Computed properties of MnCo2Pt (Pmm2)

This crystal was modelled from MnCo2Ni (Pmm2; itself made from NiFe by substitution) by replacing Ni by Pt.

Method
VASP relaxed the cell in PBE, with PBE PAW potentials (Mn_pv, Co, Pt), a 500 eV cutoff, Gaussian smearing of 0.1 eV. A copy was also relaxed with the machine-learned potential PET-OMat-S.

Computing times, on virtual CPUs of a shared Intel Xeon (Granite Rapids) server
Method | k-points | One run
PBE (VASP) | 14×10×7 | 1.7 min on 4 CPUs
PET-OMat-S | n/a | under 1 s on 1 CPU
One run is the wall time to compute the 4-atom cell from scratch, at fixed geometry with those k-points, plus any analysis of its bands, orbitals and charges, which differs between methods.

The density of states is a broadened average over interpolated bands, and can be 20% or more from the value at the Fermi level itself. The formation energy's elemental references include antiferromagnetic fcc Mn. The Fermi velocity is from interpolated bands, which at times puts it 10 to 20% too low. The spins were started parallel, and another order may lie lower.

Properties
Property | PBE | PET-OMat-S
Formation energy (eV/atom) | −0.047 | −0.075
Spin moment per atom (μB) | 1.67 | n/a
Volume per atom (Å³) | 12.77 | 12.77
Bulk modulus (GPa) | n/a | 138
Density of states at E_F (states/eV per atom) | 1.36 | n/a
Mean Fermi velocity (10⁵ m/s) | 2.0 | n/a

It has no band gap in PBE, and the states at the Fermi level are mainly Co d and Mn d.

Stability
At 0 K, PET-OMat-S finds it unstable, with imaginary vibration in a supercell of 64 atoms (down to 67i cm⁻¹).

Structure
The crystal is orthorhombic (Pmm2). Its primitive cell in extended XYZ format, in Å:
4
Lattice="2.7002 0 0 0 3.5337 0 0 0 5.3528" pbc="T T T"
Mn 0 0 2.748
Co 0 0 5.209
Co 1.35 1.767 4.086
Pt 1.35 1.767 1.339